Relaxed structures: GeSi2O6

A uniaxial stress strained GeSi2O6 along [001]. Positive strain is tensile. Indices refer to the conventional cell of the ordered crystal (C222). On the hexagonal axes of the simpler crystal in which Si and Ge aren't told apart, [001] is of the type <0001>. The atoms and the rest of the lattice relaxed, so that the only stress is the imposed one.

GeSi2O6 (C222), -0.8% uniaxial strain along [001], relaxed in PBEsol (GPAW) (doubtful):
{"group": "C222", "cell": {"a": 5.187, "b": 9.122, "c": 5.649}, "sites": [["Ge", "2b", 0, 0.5, 0], ["O", "4h", 0, 0.2177, 0.5], ["O", "8l", 0.2111, 0.396, 0.1731], ["Si", "4k", 0.25, 0.25, 0.3355]]}

GeSi2O6 (C222), +0.8% uniaxial strain along [001], relaxed in PBEsol (GPAW) (doubtful):
{"group": "C222", "cell": {"a": 5.157, "b": 9.046, "c": 5.74}, "sites": [["Ge", "2b", 0, 0.5, 0], ["O", "4h", 0, 0.2172, 0.5], ["O", "8l", 0.2108, 0.3964, 0.1741], ["Si", "4k", 0.25, 0.25, 0.3361]]}

GeSi2O6 (C222), +1.6% uniaxial strain along [001], relaxed in PBEsol (GPAW) (doubtful):
{"group": "C222", "cell": {"a": 5.142, "b": 9.009, "c": 5.786}, "sites": [["Ge", "2b", 0, 0.5, 0], ["O", "4h", 0, 0.217, 0.5], ["O", "8l", 0.2107, 0.3966, 0.1746], ["Si", "4k", 0.25, 0.25, 0.3363]]}

GeSi2O6 (C222), +1.6% uniaxial strain along [001], other dimensions held, relaxed in PBEsol (GPAW) (doubtful):
{"group": "C222", "cell": {"a": 5.172, "b": 9.084, "c": 5.786}, "sites": [["Ge", "2b", 0, 0.5, 0], ["O", "4h", 0, 0.2175, 0.5], ["O", "8l", 0.208, 0.3955, 0.1745], ["Si", "4k", 0.25, 0.25, 0.3365]]}
